Relaxed structures: CrPt7

A uniaxial stress strained CrPt7 along [001]. Positive strain is tensile. The atoms and the rest of the lattice relaxed, so that the only stress is the imposed one.

CrPt7 (I4/mmm), -3% uniaxial strain along [001], spin-polarized, relaxed in r2SCAN (VASP):
{"group": "I4/mmm", "cell": {"a": 3.966, "c": 15.249}, "sites": [["Cr", "2a", 0, 0, 0], ["Pt", "2b", 0, 0, 0.5], ["Pt", "4e", 0, 0, 0.2523], ["Pt", "8g", 0, 0.5, 0.1209]]}

CrPt7 (I4/mmm), -3% uniaxial strain along [001], spin-polarized, relaxed in PBEsol (VASP):
{"group": "I4/mmm", "cell": {"a": 3.929, "c": 15.102}, "sites": [["Cr", "2a", 0, 0, 0], ["Pt", "2b", 0, 0, 0.5], ["Pt", "4e", 0, 0, 0.2519], ["Pt", "8g", 0, 0.5, 0.1204]]}

CrPt7 (I4/mmm), -1.5% uniaxial strain along [001], spin-polarized, relaxed in r2SCAN (VASP):
{"group": "I4/mmm", "cell": {"a": 3.941, "c": 15.485}, "sites": [["Cr", "2a", 0, 0, 0], ["Pt", "2b", 0, 0, 0.5], ["Pt", "4e", 0, 0, 0.2525], ["Pt", "8g", 0, 0.5, 0.121]]}

CrPt7 (I4/mmm), -1.5% uniaxial strain along [001], spin-polarized, relaxed in PBEsol (VASP):
{"group": "I4/mmm", "cell": {"a": 3.905, "c": 15.336}, "sites": [["Cr", "2a", 0, 0, 0], ["Pt", "2b", 0, 0, 0.5], ["Pt", "4e", 0, 0, 0.252], ["Pt", "8g", 0, 0.5, 0.1204]]}

CrPt7 (I4/mmm), +1.5% uniaxial strain along [001], spin-polarized, relaxed in r2SCAN (VASP):
{"group": "I4/mmm", "cell": {"a": 3.897, "c": 15.956}, "sites": [["Cr", "2a", 0, 0, 0], ["Pt", "2b", 0, 0, 0.5], ["Pt", "4e", 0, 0, 0.2532], ["Pt", "8g", 0, 0.5, 0.121]]}

CrPt7 (I4/mmm), +1.5% uniaxial strain along [001], spin-polarized, relaxed in PBEsol (VASP):
{"group": "I4/mmm", "cell": {"a": 3.863, "c": 15.803}, "sites": [["Cr", "2a", 0, 0, 0], ["Pt", "2b", 0, 0, 0.5], ["Pt", "4e", 0, 0, 0.2525], ["Pt", "8g", 0, 0.5, 0.1204]]}

CrPt7 (I4/mmm), +3% uniaxial strain along [001], spin-polarized, relaxed in r2SCAN (VASP):
{"group": "I4/mmm", "cell": {"a": 3.878, "c": 16.192}, "sites": [["Cr", "2a", 0, 0, 0], ["Pt", "2b", 0, 0, 0.5], ["Pt", "4e", 0, 0, 0.2537], ["Pt", "8g", 0, 0.5, 0.121]]}

CrPt7 (I4/mmm), +3% uniaxial strain along [001], spin-polarized, relaxed in PBEsol (VASP):
{"group": "I4/mmm", "cell": {"a": 3.844, "c": 16.036}, "sites": [["Cr", "2a", 0, 0, 0], ["Pt", "2b", 0, 0, 0.5], ["Pt", "4e", 0, 0, 0.2529], ["Pt", "8g", 0, 0.5, 0.1203]]}

CrPt7 (I4/mmm), +3% uniaxial strain along [001], other dimensions held, spin-polarized, relaxed in r2SCAN (VASP):
{"group": "I4/mmm", "cell": {"a": 3.918, "c": 16.192}, "sites": [["Cr", "2a", 0, 0, 0], ["Pt", "2b", 0, 0, 0.5], ["Pt", "4e", 0, 0, 0.2537], ["Pt", "8g", 0, 0.5, 0.121]]}

CrPt7 (I4/mmm), +3% uniaxial strain along [001], other dimensions held, spin-polarized, relaxed in PBEsol (VASP):
{"group": "I4/mmm", "cell": {"a": 3.883, "c": 16.036}, "sites": [["Cr", "2a", 0, 0, 0], ["Pt", "2b", 0, 0, 0.5], ["Pt", "4e", 0, 0, 0.2529], ["Pt", "8g", 0, 0.5, 0.1204]]}
